Crystal record: HfW2N2 (Immm)

This crystal was built from HfTi2N2 (Immm) by replacing Ti by W.

Method
Structure relaxed by r2SCAN in our DFT code. Relaxed separately: the hybrid HSE06 (our DFT code).

Computing times, on virtual CPUs of a shared AMD EPYC server
Method | k-points | One run
r2SCAN (our DFT code) | 12×12×12 | 66 s on 1 CPU
MS-B86bl (VASP) | 12×12×12 | not given
r2SCAN+rVV10 (VASP) | 12×12×12 | not given
HSE06 (our DFT code) | 10×10×10 | 38 s on 6 CPUs
HISS+SOC (our DFT code) | 10×10×10 | 2.4 min on 16 CPUs
One run is the wall time to compute the 5-atom cell from scratch, at fixed geometry with those k-points, plus any analysis of its bands, orbitals and charges, which differs between methods.

The plasma energy is the unscreened one, from the bands' slopes on the Fermi surface, which was sampled on a fine grid of its own, and not on the k-mesh. It is not the plasmon's energy, which is shifted by transitions between bands. Among metals that have been measured, Drude fits to optical data mostly come within 10% of such values for simple and noble metals. They are up to about 40% lower for transition metals and their compounds, and lower still for strongly correlated ones. The mean over directions is a root mean square. Spin-orbit coupling can matter with Hf and W: in tests on metals with 5d elements, it lowered the plasma energy by 5% typically and 17% at most. The resistivity is only the part that phonons cause in a perfect, ordered crystal, by the Boltzmann equation with harmonic phonons and no thermal expansion. In tests, half of 74 compounds measured 1.1 to 2 times r2SCAN's value, or 1.2 to 2.1 times PBEsol's, in part from their defects. A quarter measured more, carbides often several times as much, and a few about a third less than was computed. Spin-orbit coupling is left out, and can matter with Hf or W: in tests with Ta, W, Re, Ir and Pt, leaving it out put the resistivity 4 to 36% low. The mean over directions is the inverse of the mean conductivity, and is near a polycrystal's value. HSE06 tends to make a metal's bands too wide and its moments too large, so a GGA is often nearer to measurement.

Structure
The crystal is orthorhombic (Immm). Its primitive cell in extended XYZ format, in Å:
5
Lattice="-3.0093 0 0 0 4.3131 0 1.5046 -2.1565 -4.6066" pbc="T T T"
N 0 2.157 -2.948
N -1.505 0 -1.658
W -1.505 2.157 -1.345
W 0 0 -3.262
Hf 0 0 0

Properties
Method | Formation energy (eV/atom) | Volume per atom (Å³) | Resistivity from phonons at 300 K (mean over directions), in μΩ cm | Drude plasma energy (mean over directions), in eV
r2SCAN | −0.610 | 11.96 | 31.2 | 4.39
HSE06 | −0.507 | 11.84 | n/a | n/a

It has no band gap in r2SCAN, and the states at the Fermi level are mainly W d. It has none in HSE06 or HISS+SOC either. Local-orbital LDA in the program SIESTA disagrees on the formation energy, giving −1.084 eV/atom.

Stability
At 0 K, r2SCAN finds no imaginary vibration in a supercell of 320 atoms.